Computed properties of V2Se3Te (R3m)

V2Se3Te was modelled from Mo2Se3Te (R3m; itself made from MoSe2 by substitution) by replacing Mo by V.

How was it computed?
Structure relaxed by rVV10 in our DFT code. Also run on that structure: the hybrid HSE06 (our DFT code) and MN15-L (VASP). Relaxed separately: r2SCAN+rVV10 (our DFT code).

Computing times, on virtual CPUs of a shared AMD EPYC server
Method | k-points | One run
rVV10 (our DFT code) | 12×12×12 | 2.6 min on 2 CPUs
MN15-L (VASP) | 12×12×12 | not given
r2SCAN+rVV10 (our DFT code) | 12×12×12 | 1.9 min on 2 CPUs
HISS (our DFT code) | 7×7×7 | 2.1 min on 12 CPUs
HSE06 (our DFT code) | 11×11×11 | 3.1 min on 16 CPUs
PBEsol+DMFT (w2dynamics) | 12×12×12 | not given
One run is the wall time to compute the 6-atom cell from scratch, at fixed geometry with those k-points, plus any analysis of its bands, orbitals and charges, which differs between methods. DMFT's k-points and times are for primitive cells, which can have fewer atoms, and one run covers its bands and all the iterations of its loop.

HSE06 tends to make a metal's bands too wide and its moments too large, so a GGA is often nearer to measurement. MN15-L is a nonseparable meta-GGA of the Minnesota family, fitted mostly to molecules. The density of states is a broadened average over interpolated bands, and can be 20% or more from the value at the Fermi level itself. Bulk V2Se3Te was computed with parallel spins. At its relaxed geometry under rVV10, the lower of two antiparallel starts ends within 15 meV per magnetic atom, so the true order is left open. The geometry comes from the rVV10 functional, which tends to make lattice constants too large, by up to about 3%.

What does the calculation predict?
Property | Method and value
Formation energy (eV/atom) | rVV10 gives −0.533, r2SCAN+rVV10 gives −0.730
Spin moment per atom (μB) | rVV10 gives 0.30, HSE06 gives 0.35, MN15-L gives 0.35, r2SCAN+rVV10 gives 0.33
Volume per atom (Å³) | rVV10 gives 22.22, r2SCAN+rVV10 gives 21.71
Bulk modulus (GPa) | r2SCAN+rVV10 gives 42
Density of states at E_F (states/eV per atom) | rVV10 gives 0.40, HSE06 gives 0.13, MN15-L gives 0.25, r2SCAN+rVV10 gives 0.15
Shear modulus (GPa) | r2SCAN+rVV10 gives 25

It has no band gap in rVV10, and the states at the Fermi level are mainly V d. It has none in HSE06 either. Dynamical mean-field theory (PBEsol+DMFT in w2dynamics; U = 4.9 eV and J = 0.64 eV on V d; a static U of 3 eV on Se p and 2 eV on Te p) describes the paramagnet at 600 K. Such results depend on U and J, and some true Mott insulators stay metals. The paramagnet is a metal whose quasiparticles are damped, so its mass enhancement is rough. It has a mass enhancement of 1.7 and unscreened d moments of up to 0.7 μB.

Where are the atoms?
The crystal is trigonal (R3m). Its primitive cell in extended XYZ format, in Å:
6
Lattice="-3.4506 0 0 1.7253 -2.9883 0 1.7253 0.9961 12.9269" pbc="T T T"
Se 0 -1.992 4.735
Se 0 0 11.434
Se -1.725 -0.996 1.679
V 0 -1.992 0.091
V 0 0 6.243
Te 0 -1.992 8.121